Relaxed structures: WS3

Hydrostatic pressure was applied to WS3. The atoms and the lattice relaxed at each pressure.

WS3 (P4/nmm), at 0.5 GPa, relaxed in PBE+D3(BJ) (GPAW):
{"group": "P4/nmm", "origin": 2, "cell": {"a": 6.299, "c": 5.598}, "sites": [["S", "2c", 0.25, 0.25, 0.4867], ["S", "4d", 0, 0, 0], ["W", "2c", 0.25, 0.25, 0.1073]]}

WS3 (P4/nmm), at 1 GPa, relaxed in PBE+D3(BJ) (GPAW):
{"group": "P4/nmm", "origin": 2, "cell": {"a": 6.289, "c": 5.518}, "sites": [["S", "2c", 0.25, 0.25, 0.4933], ["S", "4d", 0, 0, 0], ["W", "2c", 0.25, 0.25, 0.1087]]}

WS3 (P4/nmm), at 2 GPa, relaxed in PBE+D3(BJ) (GPAW):
{"group": "P4/nmm", "origin": 2, "cell": {"a": 6.272, "c": 5.397}, "sites": [["S", "2c", 0.25, 0.25, 0.5032], ["S", "4d", 0, 0, 0], ["W", "2c", 0.25, 0.25, 0.1104]]}
